Crystal record: HfSnNbS6 (P3m1)

HfSnNbS6 was built from HfZrNbS6 (P3m1; itself made from HfS2 by substitution) by replacing Zr by Sn.

The geometry is from PBE+D3(BJ) (VASP, 500 eV cutoff) under symmetry constraints.

Computing times, on virtual CPUs of a shared server
Method | k-points | One run
PBE+D3(BJ) (VASP) | 10×10×2 | not given
r2SCAN (GPAW) | 10×10×2 | 9 min on 8 CPUs
One run is the wall time to compute the 9-atom cell from scratch, at fixed geometry with those k-points, plus any analysis of its bands, orbitals and charges, which differs between methods.

The density of states is a broadened average over interpolated bands, and can be 20% or more from the value at the Fermi level itself. The formation energy's elemental references include the S8 molecule.

The crystal is trigonal (P3m1). Its primitive cell in fractional coordinates:
a, b, c = 3.534, 3.534, 17.26 Å; α, β, γ = 90°, 90°, 120°
S 0.6667 0.3333 0.2418
S 0.3333 0.6667 0.0844
S 0.6667 0.3333 0.584
S 0.3333 0.6667 0.4184
S 0.6667 0.3333 0.9153
S 0.3333 0.6667 0.756
Sn 0 0 0.3302
Nb 0 0 0.9999
Hf 0 0 0.67

Property | PBE+D3(BJ)
Formation energy (eV/atom) | −1.084
Volume per atom (Å³) | 20.74
Density of states at E_F (states/eV per atom) | 0.27

It has no band gap in PBE+D3(BJ), and the states at the Fermi level are mainly Nb d.